Pt16BiAs (C2/m)

Pt16BiAs was built from Pt8Sb (I4/mmm) by replacing 50% of the Sb by Bi in an ordered pattern, then replacing Sb by As.

The geometry is from PBEsol (420 eV cutoff) under symmetry constraints. Values from the hybrid HSE06, the machine-learned potential PET-OMat-S and r2SCAN follow a separate relaxation.

Computing times, on virtual CPUs of a shared AMD EPYC server
Method | k-points | One run
PBEsol | 5×5×4 | 1.7 min on 1 CPU
r2SCAN | 5×5×4 | 47 s on 2 CPUs
HSE06 | 5×5×4 | 64 s on 12 CPUs
PET-OMat-S | n/a | under 1 s on 1 CPU
One run is the wall time to compute the 18-atom cell from scratch, at fixed geometry with those k-points, plus any analysis of its bands, orbitals and charges, which differs between methods.

HSE06 tends to make a metal's bands too wide and its moments too large, so a GGA is often nearer to measurement. The density of states is a broadened average over interpolated bands, and can be 20% or more from the value at the Fermi level itself.

data_Pt16BiAs
_symmetry_space_group_name_H-M 'C2/m'
_symmetry_Int_Tables_number 12
_cell_length_a 9.292
_cell_length_b 8.428
_cell_length_c 7.898
_cell_angle_alpha 90
_cell_angle_beta 115.03
_cell_angle_gamma 90
loop_
_atom_site_label
_atom_site_fract_x
_atom_site_fract_y
_atom_site_fract_z
Bi1 0 0 0
As1 0 0 0.5
Pt1 0.3288 0.3308 0.1708
Pt2 0.1646 0.1668 0.3392
Pt3 0 0.3355 0
Pt4 0 0.3343 0.5
Pt5 0.3354 0 0.1694
Pt6 0.3341 0 0.6656

Property | PBEsol | HSE06 | PET-OMat-S | r2SCAN
Formation energy (eV/atom) | −0.003 | −0.066 | −0.004 | 0.007
Volume per atom (Å³) | 15.57 | 15.65 | 16.18 | 15.84
Bulk modulus (GPa) | 247 | n/a | n/a | 233
Density of states within 0.4 eV of E_F (states/eV per atom) | 0.99 | 0.71 | n/a | 0.94
Shear modulus (GPa) | 54 | n/a | n/a | 44
Debye temperature from elasticity (K) | 221 | n/a | n/a | 200

It has no band gap in PBEsol, and the states at the Fermi level are mainly Pt d. It has none in HSE06 either.

At 0 K, PBEsol finds it unstable, with imaginary vibration at the zone centre (down to 32i cm⁻¹).